Crystal record: CoCu6 (R-3m)

The starting structure is that of Cu (Fm-3m), with 1/7 of the Cu replaced by Co in one ordered arrangement.

The geometry is from PBEsol (VASP, 500 eV cutoff) under symmetry constraints. Single-point runs followed with r2SCAN (VASP). Values from the machine-learned potential MACE-MPA-0 follow a separate relaxation.

Computing times, on virtual CPUs of a shared AMD EPYC server
Method | k-points | One run
PBEsol (VASP) | 17×17×17 | not given
r2SCAN (VASP) | 17×17×17 | not given
MACE-MPA-0 | n/a | under 1 s on 1 CPU
PBEsol+DMFT (w2dynamics) | 16×16×16 | 7.8 min on 16 CPUs
One run is the wall time to compute the 7-atom cell from scratch, at fixed geometry with those k-points, plus any analysis of its bands, orbitals and charges, which differs between methods. DMFT's k-points and times are for primitive cells, which can have fewer atoms, and one run covers its bands and all the iterations of its loop.

The density of states is a broadened average over interpolated bands, and can be 20% or more from the value at the Fermi level itself. The spins were started parallel, and another order may lie lower.

The crystal is trigonal, R-3m (No. 166, hexagonal axes), with a = 2.501 Å, c = 43.400 Å. Its sites are Co 3a (0, 0, 0); Cu 6c (0, 0, 0.1427), 6c (0, 0, 0.4283), 6c (0, 0, 0.2862).

Property | PBEsol | MACE-MPA-0 | r2SCAN
Formation energy (eV/atom) | 0.044 | 0.044 | n/a
Spin moment per atom (μB) | 0.20 | n/a | 0.25
Volume per atom (Å³) | 11.19 | 11.85 | n/a
Bulk modulus (GPa) | n/a | 136 | n/a
Density of states at E_F (states/eV per atom) | 0.49 | n/a | 0.38

It has no band gap in PBEsol, and the states at the Fermi level are mainly Co d and Cu d. Dynamical mean-field theory (PBEsol+DMFT in w2dynamics; U = 7.3 eV and J = 0.88 eV on Co d) describes the paramagnet at 600 K. Such results depend on U and J. The paramagnet is a metal whose quasiparticles are damped, so its mass enhancement is rough. It has a mass enhancement of 2.2 and unscreened d moments of up to 0.9 μB.

At 0 K, MACE-MPA-0 finds no imaginary vibration at the zone centre. In PBEsol it is unstable against its elements.